Relaxed structures: HfZrN2

One point defect at a time was put into HfZrN2: Zr vacancy; Hf vacancy. The perfect cell has 36 atoms. Its lattice was held, and the atoms relaxed.

A neutral Zr vacancy in HfZrN2 (P-6m2), 36-atom cell, relaxed in PBEsol (Quantum ESPRESSO):
{"group": "R3m", "cell": {"a": 9.43, "c": 16.243}, "sites": [["Hf", "9b", 0.217, 0.1085, 0.0525], ["Hf", "9b", 0.2175, 0.1088, 0.7242], ["Hf", "9b", 0.2197, 0.1098, 0.3902], ["N", "9b", 0.1009, 0.5504, 0.6424], ["N", "9b", 0.1014, 0.5507, 0.468], ["N", "9b", 0.1072, 0.5536, 0.3053], ["N", "9b", 0.1077, 0.5539, 0.1388], ["N", "9b", 0.1093, 0.5547, 0.8051], ["N", "9b", 0.1103, 0.5551, 0.974], ["Zr", "3a", 0, 0, 0.2215], ["Zr", "3a", 0, 0, 0.5567], ["Zr", "18c", 0.0026, 0.3403, 0.5552]]}

A neutral Hf vacancy in HfZrN2 (P-6m2), 36-atom cell, relaxed in PBEsol (Quantum ESPRESSO):
{"group": "R3m", "cell": {"a": 9.43, "c": 16.243}, "sites": [["Hf", "3a", 0, 0, 0.2764], ["Hf", "3a", 0, 0, 0.6117], ["Hf", "18c", 0.0068, 0.3357, 0.6114], ["N", "9b", 0.2159, 0.4319, 0.5265], ["N", "9b", 0.2161, 0.4322, 0.6965], ["N", "9b", 0.2206, 0.4411, 0.8633], ["N", "9b", 0.2207, 0.4414, 0.0254], ["N", "9b", 0.2218, 0.4435, 0.3597], ["N", "9b", 0.222, 0.4441, 0.195], ["Zr", "9b", 0.1086, 0.2171, 0.7811], ["Zr", "9b", 0.109, 0.218, 0.109], ["Zr", "9b", 0.1098, 0.2196, 0.4431]]}
